Relaxed structures: Mg2PtRhCu4

In Mg2PtRhCu4, every Rh atom was replaced by Co, Ru or Ir. Each began in the structure of Mg2PtRhCu4, and the atoms and the lattice relaxed within its symmetry.

Mg2PtRhCu4 (I4/mmm), relaxed in vdW-DF-cx (VASP):
{"group": "I4/mmm", "cell": {"a": 5.295, "c": 7.65}, "sites": [["Cu", "8f", 0.25, 0.25, 0.25], ["Mg", "4c", 0, 0.5, 0], ["Pt", "2a", 0, 0, 0], ["Rh", "2b", 0, 0, 0.5]]}

Mg2PtRhCu4 (I4/mmm), relaxed in MS-B86bl (VASP):
{"group": "I4/mmm", "cell": {"a": 5.314, "c": 7.603}, "sites": [["Cu", "8f", 0.25, 0.25, 0.25], ["Mg", "4c", 0, 0.5, 0], ["Pt", "2a", 0, 0, 0], ["Rh", "2b", 0, 0, 0.5]]}

Mg2PtRhCu4 (I4/mmm), relaxed in HSEsol (our DFT code):
{"group": "I4/mmm", "cell": {"a": 5.244, "c": 7.692}, "sites": [["Cu", "8f", 0.25, 0.25, 0.25], ["Mg", "4c", 0, 0.5, 0], ["Pt", "2a", 0, 0, 0], ["Rh", "2b", 0, 0, 0.5]]}

Mg2CoPtCu4 (I4/mmm), spin-polarized, not the ground state, relaxed in PBEsol (our DFT code):
{"group": "I4/mmm", "cell": {"a": 5.281, "c": 7.413}, "sites": [["Co", "2a", 0, 0, 0], ["Cu", "8f", 0.25, 0.25, 0.25], ["Mg", "4c", 0, 0.5, 0], ["Pt", "2b", 0, 0, 0.5]]}

Mg2CoPtCu4 (I4/mmm), spin-polarized, not the ground state, relaxed in MS-B86bl (VASP):
{"group": "I4/mmm", "cell": {"a": 5.372, "c": 7.369}, "sites": [["Co", "2a", 0, 0, 0], ["Cu", "8f", 0.25, 0.25, 0.25], ["Mg", "4c", 0, 0.5, 0], ["Pt", "2b", 0, 0, 0.5]]}

Mg2CoPtCu4 (I4/mmm), spin-polarized, not the ground state, relaxed in HSE06 (our DFT code):
{"group": "I4/mmm", "cell": {"a": 5.399, "c": 7.556}, "sites": [["Co", "2a", 0, 0, 0], ["Cu", "8f", 0.25, 0.25, 0.25], ["Mg", "4c", 0, 0.5, 0], ["Pt", "2b", 0, 0, 0.5]]}

Mg2RuPtCu4 (I4/mmm), spin-polarized, relaxed in PBEsol (our DFT code):
{"group": "I4/mmm", "cell": {"a": 5.346, "c": 7.44}, "sites": [["Cu", "8f", 0.25, 0.25, 0.25], ["Mg", "4c", 0, 0.5, 0], ["Pt", "2b", 0, 0, 0.5], ["Ru", "2a", 0, 0, 0]]}

Mg2RuPtCu4 (I4/mmm), spin-polarized, relaxed in MS-B86bl (VASP):
{"group": "I4/mmm", "cell": {"a": 5.396, "c": 7.425}, "sites": [["Cu", "8f", 0.25, 0.25, 0.25], ["Mg", "4c", 0, 0.5, 0], ["Pt", "2b", 0, 0, 0.5], ["Ru", "2a", 0, 0, 0]]}

Mg2RuPtCu4 (I4/mmm), spin-polarized, relaxed in HSE06 (our DFT code):
{"group": "I4/mmm", "cell": {"a": 5.371, "c": 7.669}, "sites": [["Cu", "8f", 0.25, 0.25, 0.25], ["Mg", "4c", 0, 0.5, 0], ["Pt", "2a", 0, 0, 0], ["Ru", "2b", 0, 0, 0.5]]}

Mg2IrPtCu4 (I4/mmm), relaxed in PBEsol (our DFT code):
{"group": "I4/mmm", "cell": {"a": 5.317, "c": 7.516}, "sites": [["Cu", "8f", 0.25, 0.25, 0.25], ["Ir", "2a", 0, 0, 0], ["Mg", "4c", 0, 0.5, 0], ["Pt", "2b", 0, 0, 0.5]]}

Mg2IrPtCu4 (I4/mmm), relaxed in vdW-DF-cx (VASP):
{"group": "I4/mmm", "cell": {"a": 5.331, "c": 7.568}, "sites": [["Cu", "8f", 0.25, 0.25, 0.25], ["Ir", "2b", 0, 0, 0.5], ["Mg", "4c", 0, 0.5, 0], ["Pt", "2a", 0, 0, 0]]}

Mg2IrPtCu4 (I4/mmm), relaxed in MS-B86bl (VASP):
{"group": "I4/mmm", "cell": {"a": 5.348, "c": 7.503}, "sites": [["Cu", "8f", 0.25, 0.25, 0.25], ["Ir", "2a", 0, 0, 0], ["Mg", "4c", 0, 0.5, 0], ["Pt", "2b", 0, 0, 0.5]]}

Mg2IrPtCu4 (I4/mmm), relaxed in HSEsol (our DFT code):
{"group": "I4/mmm", "cell": {"a": 5.287, "c": 7.584}, "sites": [["Cu", "8f", 0.25, 0.25, 0.25], ["Ir", "2b", 0, 0, 0.5], ["Mg", "4c", 0, 0.5, 0], ["Pt", "2a", 0, 0, 0]]}

Mg2IrPtCu4 (I4/mmm), relaxed in HSE06 (our DFT code):
{"group": "I4/mmm", "cell": {"a": 5.33, "c": 7.691}, "sites": [["Cu", "8f", 0.25, 0.25, 0.25], ["Ir", "2b", 0, 0, 0.5], ["Mg", "4c", 0, 0.5, 0], ["Pt", "2a", 0, 0, 0]]}
